Crystal record: Pt6NiPdSi8 (Pm)

This crystal was modelled from Pt3NiSi4 (Pmc21; itself made from PtSi by substitution) by replacing 50% of the Ni by Pd in an ordered pattern.

Structure relaxed by PBE in the program VASP. Relaxed separately: the machine-learned potential MACE-MPA-0.

Computing times, on virtual CPUs of a shared server
Method | k-points | One run
PBE (VASP) | 9×3×6 | 2.2 min on 4 CPUs
r2SCAN (VASP) | 9×3×6 | 4.1 min on 8 CPUs
MACE-MPA-0 | n/a | under 1 s on 1 CPU
One run is the wall time to compute the 16-atom cell from scratch, at fixed geometry with those k-points, plus any analysis of its bands, orbitals and charges, which differs between methods.

The density of states is a broadened average over interpolated bands, and can be 20% or more from the value at the Fermi level itself. The properties listed below are for a state with no moment on Ni.

The crystal is monoclinic (Pm). Its primitive cell in fractional coordinates:
a, b, c = 3.573, 11.975, 5.59 Å; α, β, γ = 89.86°, 90°, 90°
Si 0.5 0.6634 0.3202
Si 0 0.0887 0.6859
Si 0.5 0.8371 0.8236
Si 0 0.9191 0.1802
Si 0.5 0.1716 0.3092
Si 0 0.5828 0.6804
Si 0.5 0.3261 0.8297
Si 0 0.4064 0.1659
Pd 0 0.7785 0.4996
Ni 0 0.2226 0.9981
Pt 0.5 0.9732 0.5002
Pt 0.5 0.0359 0.9984
Pt 0 0.7239 0.999
Pt 0.5 0.4684 0.5064
Pt 0 0.2753 0.4991
Pt 0.5 0.5268 0.0041

Method | Formation energy (eV/atom) | Volume per atom (Å³) | Bulk modulus (GPa) | Density of states within 0.4 eV of E_F (states/eV per atom)
PBE | −0.632 | 14.95 | n/a | 0.27
MACE-MPA-0 | −0.647 | 14.79 | 180 | n/a

It has no band gap in PBE.

At 0 K, MACE-MPA-0 finds no imaginary vibration in a supercell of 64 atoms.